Crystal record: In6Al2Sb5PAs2 (Imm2)

In6Al2Sb5PAs2 was built from In3BP3As (Amm2; itself made from InP by substitution) by replacing B by Al, then replacing 83.3% of the P by Sb in an ordered pattern.

How was it computed?
We optimised the atoms and lattice with plane-wave r2SCAN in VASP, keeping the symmetry. We then ran the hybrid HSE06 (VASP) on the result.

Computing times, on virtual CPUs of a shared Intel Xeon server
Method | k-points | One run
r2SCAN (VASP) | 4×4×4 | not given
r2SCAN (GPAW) | 4×4×4 | 22 min on 8 CPUs
HSE06 (VASP) | 3×3×3 | not given
SCAN0 (VASP) | 2×2×2 | not given
One run is the wall time to compute the 16-atom cell from scratch, at fixed geometry with those k-points, plus any analysis of its bands, orbitals and charges, which differs between methods. Semilocal runs correct the energies, forces and stresses of SCAN0 (VASP) for a coarse k-mesh, and a single run's time leaves them out.

Spin-orbit coupling is left out of the properties listed below, though the crystal holds Sb. The formation energy's elemental references include orthorhombic P.

Where are the atoms?
The crystal is orthorhombic (Imm2). Its primitive cell in POSCAR format:
In6Al2Sb5PAs2
1.0
-8.8359 0 0
4.418 -4.4367 6.2679
-4.418 4.4367 6.2679
Al Sb P As In
2 5 1 2 6
Direct
0.0179 0.9924 0.9924
0.4821 0.9924 0.9924
0.7399 0.3605 0.8796
0.2411 0.3605 0.8796
0.2589 0.8796 0.3605
0.7601 0.8796 0.3605
0.75 0.8857 0.8857
0.25 0.8827 0.8827
0.75 0.375 0.375
0.25 0.3757 0.3757
0.9995 0.493 0.493
0.5005 0.493 0.493
0.4972 0.0069 0.5125
0.0065 0.0118 0.4988
0.0028 0.5125 0.0069
0.4935 0.4988 0.0118

What does the calculation predict?
Band gap (eV): r2SCAN gives 0.13, HSE06 gives 0.38
Formation energy (eV/atom): r2SCAN gives −0.281
Volume per atom (Å³): r2SCAN gives 30.71

The r2SCAN gap is so narrow that the bands may be crossed or inverted. SCAN0 typically makes a semiconductor's gap 0.7 eV too wide. The hybrid SCAN0 in the program VASP disagrees on the band gap, giving 1.12 eV. The machine-learned potential PET-OMAD-S+D3(BJ) disagrees on the formation energy, giving −0.045 eV/atom.

What is known of its stability?
At 0 K, the machine-learned potential PET-OMAD-S+D3(BJ) finds no imaginary vibration at the zone centre. Its r2SCAN energy of mixing from In3AlP3As and In3AlSb3As in the Amm2 structure is +22 meV/atom.